Relaxed structures: Si2GeO6

A uniaxial stress strained Si2GeO6 along [100]. Positive strain is tensile. Indices refer to the conventional cell of the ordered crystal (C222). On the hexagonal axes of the simpler crystal in which Ge and Si aren't told apart, [100] is of the type <11-20>. The atoms and the rest of the lattice relaxed, so that the only stress is the imposed one.

Si2GeO6 (C222), +0.8% uniaxial strain along [100], relaxed in PBEsol (VASP):
{"group": "C222", "cell": {"a": 5.184, "b": 9.036, "c": 5.645}, "sites": [["Ge", "2b", 0, 0.5, 0], ["O", "4h", 0, 0.2178, 0.5], ["O", "8l", 0.2066, 0.3956, 0.1736], ["Si", "4k", 0.25, 0.25, 0.3367]]}

Si2GeO6 (C222), +1.6% uniaxial strain along [100], relaxed in PBEsol (VASP):
{"group": "C222", "cell": {"a": 5.225, "b": 9.025, "c": 5.62}, "sites": [["Ge", "2c", 0, 0.5, 0.5], ["O", "4g", 0, 0.2182, 0], ["O", "8l", 0.2062, 0.3958, 0.674], ["Si", "4k", 0.25, 0.25, 0.8376]]}

Si2GeO6 (C222), +2.4% uniaxial strain along [100], relaxed in PBEsol (VASP):
{"group": "C222", "cell": {"a": 5.266, "b": 9.014, "c": 5.594}, "sites": [["Ge", "2b", 0, 0.5, 0], ["O", "4h", 0, 0.2185, 0.5], ["O", "8l", 0.2057, 0.396, 0.1744], ["Si", "4k", 0.25, 0.25, 0.3385]]}

Si2GeO6 (C222), +2.4% uniaxial strain along [100], other dimensions held, relaxed in PBEsol (VASP):
{"group": "C222", "cell": {"a": 5.266, "b": 9.047, "c": 5.67}, "sites": [["Ge", "2b", 0, 0.5, 0], ["O", "4h", 0, 0.2188, 0.5], ["O", "8l", 0.2029, 0.3951, 0.1747], ["Si", "4k", 0.25, 0.25, 0.3386]]}
